Relaxed structures: LaPt2Si

One point defect at a time was put into LaPt2Si: Si vacancy; La vacancy. The perfect cell has 32 atoms. Its lattice was held, and the atoms relaxed.

A neutral Si vacancy in LaPt2Si (R-3m), 32-atom cell, relaxed in PBEsol (VASP):
{"group": "R-3m", "cell": {"a": 8.371, "c": 31.342}, "sites": [["La", "6c", 0, 0, 0.2481], ["La", "18h", 0.0019, 0.5009, 0.2497], ["Pt", "6c", 0, 0, 0.1421], ["Pt", "6c", 0, 0, 0.3541], ["Pt", "18h", 0.0003, 0.5001, 0.3544], ["Pt", "18h", 0.0014, 0.5007, 0.8532], ["Si", "3a", 0, 0, 0], ["Si", "9d", 0, 0.5, 0.5], ["Si", "9e", 0, 0.5, 0]]}

A neutral La vacancy in LaPt2Si (R-3m), 32-atom cell, relaxed in PBEsol (VASP):
{"group": "R-3m", "cell": {"a": 8.371, "c": 31.342}, "sites": [["La", "3b", 0, 0, 0.5], ["La", "9d", 0, 0.5, 0.5], ["La", "9e", 0, 0.5, 0], ["Pt", "6c", 0, 0, 0.0993], ["Pt", "6c", 0, 0, 0.395], ["Pt", "18h", 0.0033, 0.5017, 0.1048], ["Pt", "18h", 0.0059, 0.503, 0.3969], ["Si", "6c", 0, 0, 0.2509], ["Si", "18h", 0.001, 0.5005, 0.7497]]}
